BaCuO4 (P-1)

The starting structure is a calculated one from the Alexandria database (agm005848142).

Method
Our DFT code relaxed the cell in r2SCAN, with our DFT code's soft PAW datasets, plane waves to 500 eV, Gaussian smearing of 0.02 eV. That geometry also served for the hybrid HSE06 (our DFT code) and the hybrid HSE12s (our DFT code). A copy was also relaxed with PBEsol (our DFT code).

Computing times, on virtual CPUs of a shared AMD EPYC server
Method | k-points | One run
r2SCAN (our DFT code) | 5×4×4 | 76 s on 1 CPU
r2SCAN (VASP) | 5×4×4 | not given
PBEsol (our DFT code) | 5×4×4 | 41 s on 1 CPU
LAK (VASP) | 5×4×4 | not given
HSE06 (our DFT code) | 3×3×3 | 67 s on 1 CPU
HSE12s (our DFT code) | 3×3×3 | 67 s on 1 CPU
HSE06 (VASP) | 3×3×3 | not given
One run is the wall time to compute the 12-atom cell from scratch, at fixed geometry with those k-points, plus any analysis of its bands, orbitals and charges, which differs between methods. Semilocal runs correct the energies, forces and stresses of HSE06 (our DFT code), HSE12s (our DFT code) and HSE06 (VASP) for a coarse k-mesh, and a single run's time leaves them out.

HSE12s is a refit of the screened hybrid HSE06, with more exact exchange of half the range. The HSE06 k-mesh is coarse, which can put its gap about 0.1 eV off.

Structure
The crystal is triclinic (P-1). Its primitive cell in extended XYZ format, in Å:
12
Lattice="4.7391 -0.0677 0.0131 0.1382 6.1203 -0.0294 0.045 1.4154 5.9066" pbc="T T T"
O 0.527 4.915 3.092
O 4.396 2.553 2.798
O 1.278 1.726 4.591
O 3.645 5.742 1.299
O 1.637 3.923 0.424
O 3.285 3.545 5.466
O 2.48 4.156 4.655
O 2.443 3.312 1.235
Cu 0.975 3.31 3.848
Cu 3.947 4.158 2.042
Ba 1.178 0.789 1.357
Ba 3.745 6.679 4.533

Ba has 6 O at 2.61 to 2.83 Å; Cu has 4 O at 1.78 to 1.91 Å.

Properties
Property | Method and value
Band gap (eV) | r2SCAN gives 0.89, HSE06 gives 2.20, PBEsol gives 0.72, HSE12s gives 2.36
Formation energy (eV/atom) | r2SCAN gives −1.275, PBEsol gives −1.217
Volume per atom (Å³) | r2SCAN gives 14.30, PBEsol gives 14.13
Bulk modulus (GPa) | PBEsol gives 54
Harmonic-mean electron mass (m_e) | HSE06 gives 2.334
Shear modulus (GPa) | PBEsol gives 19

In r2SCAN the gap is indirect; the valence edge is mainly O p; the conduction edge is mainly O p. The machine-learned potential SevenNet-0+D3(BJ) has no result, as it relaxes the parent to another structure.

Stability
At 0 K, PBEsol finds no imaginary vibration at the zone centre.